Relaxed structures: K3AuSeS

In K3AuSeS, every K atom was replaced by Rb or Cs. Each began in the structure of K3AuSeS, and the atoms and the lattice relaxed within its symmetry.

K3AuSeS (R3c), relaxed in r2SCAN+D3(BJ) (our DFT code):
{"group": "R3c", "cell": {"a": 8.672, "c": 17.849}, "sites": [["Au", "6a", 0, 0, 0.0041], ["K", "18b", 0.0082, 0.2903, 0.248], ["S", "6a", 0, 0, 0.1338], ["Se", "6a", 0, 0, 0.3682]]}

Rb3AuSeS (R3c), relaxed in PBEsol (our DFT code):
{"group": "R3c", "cell": {"a": 9.129, "c": 18.121}, "sites": [["Au", "6a", 0, 0, 0.0044], ["Rb", "18b", 0.008, 0.2908, 0.2477], ["S", "6a", 0, 0, 0.1315], ["Se", "6a", 0, 0, 0.3709]]}

Rb3AuSeS (R3c), relaxed in LDA (SIESTA):
{"group": "R3c", "cell": {"a": 8.971, "c": 17.779}, "sites": [["Au", "6a", 0, 0, 0.0049], ["Rb", "18b", 0.0072, 0.293, 0.2478], ["S", "6a", 0, 0, 0.1346], ["Se", "6a", 0, 0, 0.3672]]}

Cs3AuSeS (R3c), relaxed in PBEsol (our DFT code):
{"group": "R3c", "cell": {"a": 9.543, "c": 18.599}, "sites": [["Au", "6a", 0, 0, 0.0045], ["Cs", "18b", 0.0082, 0.2895, 0.2476], ["S", "6a", 0, 0, 0.1284], ["Se", "6a", 0, 0, 0.3744]]}

Cs3AuSeS (R3c), relaxed in r2SCAN+D3(BJ) (our DFT code):
{"group": "R3c", "cell": {"a": 9.598, "c": 18.783}, "sites": [["Au", "6a", 0, 0, 0.0044], ["Cs", "18b", 0.0083, 0.2884, 0.2476], ["S", "6a", 0, 0, 0.1278], ["Se", "6a", 0, 0, 0.375]]}

Cs3AuSeS (R3c), relaxed in LDA (SIESTA):
{"group": "R3c", "cell": {"a": 9.399, "c": 18.102}, "sites": [["Au", "6a", 0, 0, 0.0052], ["Cs", "18b", 0.0072, 0.293, 0.2475], ["S", "6a", 0, 0, 0.1326], ["Se", "6a", 0, 0, 0.3698]]}

Rb3AuSeS (R3c), held on the lattice of K3AuSeS, relaxed in r2SCAN (our DFT code):
{"group": "R3c", "cell": {"a": 8.772, "c": 17.957}, "sites": [["Au", "6a", 0, 0, 0.0041], ["Rb", "18b", 0.0081, 0.2885, 0.2479], ["S", "6a", 0, 0, 0.1325], ["Se", "6a", 0, 0, 0.3697]]}

Rb3AuSeS (R3c), held on the lattice of K3AuSeS, relaxed in PBEsol (our DFT code):
{"group": "R3c", "cell": {"a": 8.733, "c": 17.708}, "sites": [["Au", "6a", 0, 0, 0.0042], ["Rb", "18b", 0.0078, 0.29, 0.2479], ["S", "6a", 0, 0, 0.1336], ["Se", "6a", 0, 0, 0.3686]]}

Rb3AuSeS (R3c), held on the lattice of K3AuSeS, relaxed in LDA (SIESTA):
{"group": "R3c", "cell": {"a": 8.549, "c": 17.457}, "sites": [["Au", "6a", 0, 0, 0.0044], ["Rb", "18b", 0.0069, 0.2921, 0.2481], ["S", "6a", 0, 0, 0.1358], ["Se", "6a", 0, 0, 0.3656]]}
